Relaxed structures: Y2BiTe

One point defect at a time was put into Y2BiTe: Te vacancy; O interstitial. The perfect cell has 28 atoms. Its lattice was held, and the atoms relaxed.

A neutral Te vacancy in Y2BiTe (R-3m), 28-atom cell, relaxed in r2SCAN:
{"group": "R-3", "cell": {"a": 11.71, "c": 21.571}, "sites": [["Bi", "3b", 0, 0, 0.5], ["Bi", "18f", 0.0446, 0.8066, 0.1672], ["Te", "18f", 0.0481, 0.8094, 0.6669], ["Y", "6c", 0, 0, 0.2494], ["Y", "18f", 0.0444, 0.8108, 0.9169], ["Y", "18f", 0.048, 0.8095, 0.4176]]}

A neutral Te vacancy in Y2BiTe (R-3m), 28-atom cell, relaxed in PBEsol:
{"group": "R-3", "cell": {"a": 11.555, "c": 21.252}, "sites": [["Bi", "3a", 0, 0, 0], ["Bi", "18f", 0.0443, 0.2384, 0.6675], ["Te", "18f", 0.0485, 0.2392, 0.1671], ["Y", "6c", 0, 0, 0.2497], ["Y", "18f", 0.044, 0.2329, 0.4175], ["Y", "18f", 0.0479, 0.2381, 0.9165]]}

A neutral O interstitial in Y2BiTe (R-3m), 28-atom cell, relaxed in r2SCAN:
{"group": "R3", "cell": {"a": 11.71, "c": 21.571}, "sites": [["Bi", "3a", 0, 0, 0.9858], ["Bi", "9b", 0.0515, 0.8088, 0.6716], ["Bi", "9b", 0.1466, 0.4247, 0.9975], ["O", "3a", 0, 0, 0.1276], ["Te", "3a", 0, 0, 0.5025], ["Te", "9b", 0.0596, 0.789, 0.1686], ["Te", "9b", 0.1312, 0.4252, 0.4979], ["Y", "3a", 0, 0, 0.2331], ["Y", "3a", 0, 0, 0.7507], ["Y", "9b", 0.0422, 0.8036, 0.9163], ["Y", "9b", 0.0572, 0.8233, 0.4119], ["Y", "9b", 0.1418, 0.4321, 0.2562], ["Y", "9b", 0.1737, 0.4655, 0.7551]]}

A neutral O interstitial in Y2BiTe (R-3m), 28-atom cell, relaxed in PBEsol:
{"group": "R3", "cell": {"a": 11.555, "c": 21.252}, "sites": [["Bi", "3a", 0, 0, 0.014], ["Bi", "9b", 0.0567, 0.2432, 0.6692], ["Bi", "9b", 0.1414, 0.7179, 0.9948], ["O", "3a", 0, 0, 0.8724], ["Te", "3a", 0, 0, 0.4969], ["Te", "9b", 0.0384, 0.2418, 0.1689], ["Te", "9b", 0.1234, 0.7269, 0.4983], ["Y", "3a", 0, 0, 0.2485], ["Y", "3a", 0, 0, 0.7661], ["Y", "9b", 0.0422, 0.203, 0.9113], ["Y", "9b", 0.0427, 0.2341, 0.4108], ["Y", "9b", 0.1367, 0.7075, 0.7519], ["Y", "9b", 0.1582, 0.7249, 0.2538]]}
